Relaxed structures: ZnO

A uniaxial stress strained ZnO along [0001]. Positive strain is tensile. The atoms and the rest of the lattice relaxed, so that the only stress is the imposed one.

ZnO (P63mc), -0.5% uniaxial strain along [0001], relaxed in PBE (VASP):
{"group": "P6_3mc", "cell": {"a": 3.292, "c": 5.279}, "sites": [["O", "2b", "1/3", "2/3", 0.1195], ["Zn", "2b", "1/3", "2/3", 0.5002]]}

ZnO (P63mc), +0.5% uniaxial strain along [0001], relaxed in PBE (VASP):
{"group": "P6_3mc", "cell": {"a": 3.282, "c": 5.333}, "sites": [["O", "2b", "1/3", "2/3", 0.1211], ["Zn", "2b", "1/3", "2/3", 0.4986]]}

ZnO (P63mc), +1% uniaxial strain along [0001], relaxed in PBE (VASP):
{"group": "P6_3mc", "cell": {"a": 3.277, "c": 5.359}, "sites": [["O", "2b", "1/3", "2/3", 0.1219], ["Zn", "2b", "1/3", "2/3", 0.4978]]}

ZnO (P63mc), +1% uniaxial strain along [0001], other dimensions held, relaxed in PBE (VASP):
{"group": "P6_3mc", "cell": {"a": 3.287, "c": 5.359}, "sites": [["O", "2b", "1/3", "2/3", 0.1215], ["Zn", "2b", "1/3", "2/3", 0.4982]]}
